Computed properties of Pd7GaAs2 (I4/mmm)

The starting structure is a calculated one from the Alexandria database (agm005870980).

Our DFT code relaxed the cell in r2SCAN, with our DFT code's soft PAW datasets, plane waves to 500 eV, Gaussian smearing of 0.1 eV. That geometry also served for the hybrid HSE06 (our DFT code). A copy was also relaxed with PBEsol (our DFT code) and the machine-learned potential MACE-MPA-0.

Computing times, on virtual CPUs of a shared AMD EPYC server
Method | k-points | One run
r2SCAN (our DFT code) | 8×8×8 | 80 s on 1 CPU
r2SCAN (VASP) | 8×8×8 | not given
PBEsol (our DFT code) | 8×8×8 | 59 s on 1 CPU
TM (VASP) | 8×8×8 | not given
r2SCAN+SOC (our DFT code) | 8×8×8 | 90 s on 2 CPUs
HSE06 (our DFT code) | 8×8×8 | 2.8 min on 16 CPUs
MACE-MPA-0 | n/a | under 1 s on 1 CPU
One run is the wall time to compute the 10-atom cell from scratch, at fixed geometry with those k-points, plus any analysis of its bands, orbitals and charges, which differs between methods.

HSE06 tends to make a metal's bands too wide and its moments too large, so a GGA is often nearer to measurement. The density of states is a broadened average over interpolated bands, and can be 20% or more from the value at the Fermi level itself.

Tetragonal, I4/mmm (No. 139), with a = 3.967 Å, c = 20.166 Å
Ga 2b (0, 0, 1/2)
As 4e (0, 0, 0.1697)
Pd 2a (0, 0, 0), 4d (0, 1/2, 1/4), 8g (0, 1/2, 0.0952)

Property | r2SCAN | HSE06 | PBEsol | MACE-MPA-0
Formation energy (eV/atom) | −0.444 | n/a | −0.439 | −0.435
Volume per atom (Å³) | 15.87 | n/a | 15.53 | 16.28
Bulk modulus (GPa) | n/a | n/a | 171 | 136
Density of states at E_F (states/eV per atom) | 0.36 | 0.26 | 0.34 | n/a
Shear modulus (GPa) | n/a | n/a | 55 | 43
Debye temperature from elasticity (K) | n/a | n/a | 310 | 276
Highest phonon at Γ (cm⁻¹) | n/a | n/a | 248 | 209

It has no band gap in r2SCAN. It has none in HSE06 either.

At 0 K, PBEsol finds no imaginary vibration at the zone centre, though MACE-MPA-0 finds a vibration that is very soft or unstable.